Crystal record: BaGa2O4 (Cc)

BaGa2O4 was modelled from PbGa2O4 (Cc) by replacing Pb by Ba.

The geometry is from PBEsol (Quantum ESPRESSO, 60 Ry cutoff) under symmetry constraints. Single-point runs followed with the hybrid PBE0@PBE (GPAW). Values from the machine-learned potential MACE-MPA-0 follow a separate relaxation.

Computing times, on virtual CPUs of a shared server
Method | k-points | One run
PBEsol (Quantum ESPRESSO) | 5×5×3 | 2.8 min on 8 CPUs
PBE0@PBE (GPAW) | 3×3×2 | not given
MACE-MPA-0 | n/a | under 1 s on 1 CPU
One run is the wall time to compute the 14-atom cell from scratch, at fixed geometry with those k-points, plus any analysis of its bands, orbitals and charges, which differs between methods.

The relaxed crystal lies within 0.1 Å of the higher symmetry Ama2. In a test of crystals so near a higher symmetry, about one in twenty had stopped over 1 meV per atom short of its minimum.

Band gap (eV): PBEsol gives 3.04, PBE0@PBE gives 5.50
Formation energy (eV/atom): PBEsol gives −2.270, MACE-MPA-0 gives −2.373
Volume per atom (Å³): PBEsol gives 15.71, MACE-MPA-0 gives 16.53
Bulk modulus (GPa): MACE-MPA-0 gives 72
Harmonic-mean electron mass (m_e): PBEsol gives 0.362
Harmonic-mean hole mass (m_e): PBEsol gives 1.39

In PBEsol the gap is direct; the valence edge is mainly O p. mBJ in the program VASP has no result, as it failed a test of convergence.

At 0 K, MACE-MPA-0 finds no imaginary vibration in a supercell of 56 atoms.

The crystal is monoclinic (Cc). Its primitive cell in fractional coordinates:
a, b, c = 5.362, 5.362, 8.85 Å; α, β, γ = 90.02°, 90.02°, 120.2°
O 0.6861 0.6843 0.9946
O 0.0228 0.3674 0.0346
O 0.3674 0.0228 0.5346
O 0.6843 0.6861 0.4946
O 0.0205 0.3699 0.4514
O 0.8442 0.4387 0.7436
O 0.4387 0.8442 0.2436
O 0.3699 0.0205 0.9514
Ga 0.7129 0.3659 0.941
Ga 0.7115 0.3671 0.5465
Ga 0.3671 0.7115 0.0465
Ga 0.3659 0.7129 0.441
Ba 0.01 0.0171 0.7443
Ba 0.0171 0.01 0.2443

Ba has 6 O at 2.65 to 2.83 Å; Ga has 4 O at 1.84 to 1.85 Å.